Tetragonal Fe2Pt2Ni from first principles

Fe2Pt2Ni was modelled from Fe2Co2Ni (I4mm; itself made from Fe by substitution) by replacing Co by Pt.

Method
PBEsol: plane-wave DFT (VASP), gave the structure
PET-OMat-S: machine-learned potential, relaxed for itself
revTPSS: meta-GGA DFT (VASP), at the PBEsol geometry
PBE: plane-wave DFT (Quantum ESPRESSO), at the PBEsol geometry

Computing times, on virtual CPUs of a shared server
Method | k-points | One run
PBEsol (VASP) | 13×13×13 | not given
PBE (Quantum ESPRESSO) | 13×13×13 | 3.3 min on 12 CPUs
revTPSS (VASP) | 13×13×13 | not given
PET-OMat-S | n/a | under 1 s on 1 CPU
One run is the wall time to compute the 5-atom cell from scratch, at fixed geometry with those k-points, plus any analysis of its bands, orbitals and charges, which differs between methods.

The density of states is a broadened average over interpolated bands, and can be 20% or more from the value at the Fermi level itself. Bulk Fe2Pt2Ni was computed with parallel spins. At its relaxed geometry under PBEsol, the lower of two antiparallel starts ends within 15 meV per magnetic atom, so the true order is left open.

Structure
Tetragonal, I4mm (No. 107), with a = 2.793 Å, c = 16.334 Å
Fe 2a (0, 0, 0.1961), 2a (0, 0, 0.7867)
Pt 2a (0, 0, 0.0124), 2a (0, 0, 0.3890)
Ni 2a (0, 0, 0.6159)

Stability
At 0 K, PET-OMat-S finds it unstable, with imaginary vibration in a supercell of 80 atoms (down to 43i cm⁻¹).

Properties
Formation energy (eV/atom): PBEsol gives −0.051, PET-OMat-S gives −0.081
Spin moment per atom (μB): PBEsol gives 1.35, revTPSS gives 1.37, PBE gives 1.36
Volume per atom (Å³): PBEsol gives 12.74, PET-OMat-S gives 13.28
Bulk modulus (GPa): PET-OMat-S gives 192
Density of states at E_F (states/eV per atom): PBEsol gives 0.95, revTPSS gives 0.84, PBE gives 0.86

It has no band gap in PBEsol, and the states at the Fermi level are mainly Pt d, Fe d and Ni d. The force field EAM has no result, as it relaxes the crystal to another structure.